Relaxed structures: SnSTe

In SnSTe, one Te atom in 8 (site 2 of 2) was replaced by Sb or Bi. All runs used one cell of 24 atoms, in which the atoms and the lattice relaxed.

SnSTe (P3m1), relaxed in r2SCAN+D3(BJ) (VASP):
{"group": "P3m1", "cell": {"a": 3.882, "c": 12.564}, "sites": [["S", "1a", 0, 0, 0.5131], ["S", "1c", "2/3", "1/3", 0.7369], ["Sn", "1b", "1/3", "2/3", 0.8481], ["Sn", "1c", "2/3", "1/3", 0.4016], ["Te", "1a", 0, 0, 0.9947], ["Te", "1b", "1/3", "2/3", 0.2555]]}

SnSTe (P3m1), relaxed in rev-vdW-DF2 (VASP):
{"group": "P3m1", "cell": {"a": 3.897, "c": 12.316}, "sites": [["S", "1b", "1/3", "2/3", 0.4825], ["S", "1c", "2/3", "1/3", 0.2676], ["Sn", "1a", 0, 0, 0.1521], ["Sn", "1c", "2/3", "1/3", 0.5984], ["Te", "1a", 0, 0, 0.7534], ["Te", "1b", "1/3", "2/3", 0.996]]}

SnSTe (P3m1), relaxed in LDA (CP2K):
{"group": "P3m1", "cell": {"a": 3.846, "c": 12.008}, "sites": [["S", "1a", 0, 0, 0.5242], ["S", "1b", "1/3", "2/3", 0.7262], ["Sn", "1b", "1/3", "2/3", 0.4065], ["Sn", "1c", "2/3", "1/3", 0.843], ["Te", "1a", 0, 0, 0.9981], ["Te", "1c", "2/3", "1/3", 0.252]]}

Sb substituting for Te (site 2 of 2) in SnSTe (P3m1), 1 in 8, relaxed in r2SCAN+D3(BJ) (VASP):
{"group": "P3m1", "cell": {"a": 7.781, "c": 12.65}, "sites": [["S", "1a", 0, 0, 0.5013], ["S", "1c", "2/3", "1/3", 0.2663], ["S", "3d", 0.0143, 0.5072, 0.4882], ["S", "3d", 0.1653, 0.3306, 0.2685], ["Sb", "1a", 0, 0, 0.882], ["Sn", "1b", "1/3", "2/3", 0.1607], ["Sn", "1c", "2/3", "1/3", 0.5716], ["Sn", "3d", 0.1684, 0.3368, 0.6074], ["Sn", "3d", 0.3409, 0.1705, 0.1582], ["Te", "1b", "1/3", "2/3", 0.7527], ["Te", "3d", 0.0117, 0.5058, 0.0074], ["Te", "3d", 0.3519, 0.1759, 0.7589]]}

Sb substituting for Te (site 2 of 2) in SnSTe (P3m1), 1 in 8, relaxed in rev-vdW-DF2 (VASP):
{"group": "P3m1", "cell": {"a": 7.827, "c": 12.431}, "sites": [["S", "1a", 0, 0, 0.4967], ["S", "1c", "2/3", "1/3", 0.2675], ["S", "3d", 0.0149, 0.5075, 0.4824], ["S", "3d", 0.1635, 0.327, 0.2726], ["Sb", "1a", 0, 0, 0.8921], ["Sn", "1b", "1/3", "2/3", 0.1643], ["Sn", "1c", "2/3", "1/3", 0.5697], ["Sn", "3d", 0.1687, 0.3374, 0.6065], ["Sn", "3d", 0.3397, 0.1698, 0.1565], ["Te", "1b", "1/3", "2/3", 0.76], ["Te", "3d", 0.0165, 0.5083, 0.9982], ["Te", "3d", 0.3551, 0.1775, 0.767]]}

Sb substituting for Te (site 2 of 2) in SnSTe (P3m1), 1 in 8, relaxed in LDA (CP2K):
{"group": "P3m1", "cell": {"a": 7.733, "c": 11.997}, "sites": [["S", "1a", 0, 0, 0.4912], ["S", "1c", "2/3", "1/3", 0.2735], ["S", "3d", 0.0165, 0.5083, 0.4767], ["S", "3d", 0.164, 0.3279, 0.2784], ["Sb", "1a", 0, 0, 0.8939], ["Sn", "1b", "1/3", "2/3", 0.1653], ["Sn", "1c", "2/3", "1/3", 0.5615], ["Sn", "3d", 0.168, 0.336, 0.6044], ["Sn", "3d", 0.339, 0.1695, 0.1609], ["Te", "1b", "1/3", "2/3", 0.7561], ["Te", "3d", 0.0118, 0.5059, 0.003], ["Te", "3d", 0.355, 0.1775, 0.7627]]}

Bi substituting for Te (site 2 of 2) in SnSTe (P3m1), 1 in 8, relaxed in r2SCAN+D3(BJ) (VASP):
{"group": "P3m1", "cell": {"a": 7.787, "c": 12.659}, "sites": [["Bi", "1a", 0, 0, 0.8909], ["S", "1a", 0, 0, 0.5009], ["S", "1c", "2/3", "1/3", 0.2669], ["S", "3d", 0.0163, 0.5082, 0.4884], ["S", "3d", 0.1665, 0.3329, 0.2682], ["Sn", "1b", "1/3", "2/3", 0.1593], ["Sn", "1c", "2/3", "1/3", 0.5705], ["Sn", "3d", 0.1681, 0.3362, 0.6078], ["Sn", "3d", 0.3406, 0.1703, 0.1589], ["Te", "1b", "1/3", "2/3", 0.7521], ["Te", "3d", 0.0104, 0.5052, 0.0071], ["Te", "3d", 0.3536, 0.1768, 0.7562]]}

Bi substituting for Te (site 2 of 2) in SnSTe (P3m1), 1 in 8, relaxed in rev-vdW-DF2 (VASP):
{"group": "P3m1", "cell": {"a": 7.837, "c": 12.433}, "sites": [["Bi", "1a", 0, 0, 0.8992], ["S", "1a", 0, 0, 0.4967], ["S", "1c", "2/3", "1/3", 0.2687], ["S", "3d", 0.0177, 0.5088, 0.4823], ["S", "3d", 0.1645, 0.3291, 0.2728], ["Sn", "1b", "1/3", "2/3", 0.163], ["Sn", "1c", "2/3", "1/3", 0.567], ["Sn", "3d", 0.1684, 0.3369, 0.607], ["Sn", "3d", 0.3395, 0.1698, 0.1577], ["Te", "1b", "1/3", "2/3", 0.759], ["Te", "3d", 0.0148, 0.5074, 0.9991], ["Te", "3d", 0.3576, 0.1788, 0.7632]]}

Bi substituting for Te (site 2 of 2) in SnSTe (P3m1), 1 in 8, relaxed in LDA (CP2K):
{"group": "P3m1", "cell": {"a": 7.737, "c": 12.005}, "sites": [["Bi", "1a", 0, 0, 0.9017], ["S", "1a", 0, 0, 0.4911], ["S", "1c", "2/3", "1/3", 0.274], ["S", "3d", 0.0186, 0.5093, 0.4766], ["S", "3d", 0.1647, 0.3293, 0.2786], ["Sn", "1b", "1/3", "2/3", 0.1646], ["Sn", "1c", "2/3", "1/3", 0.5594], ["Sn", "3d", 0.1677, 0.3354, 0.6049], ["Sn", "3d", 0.3383, 0.1691, 0.1616], ["Te", "1b", "1/3", "2/3", 0.7556], ["Te", "3d", 0.0108, 0.5054, 0.0033], ["Te", "3d", 0.3574, 0.1787, 0.7596]]}
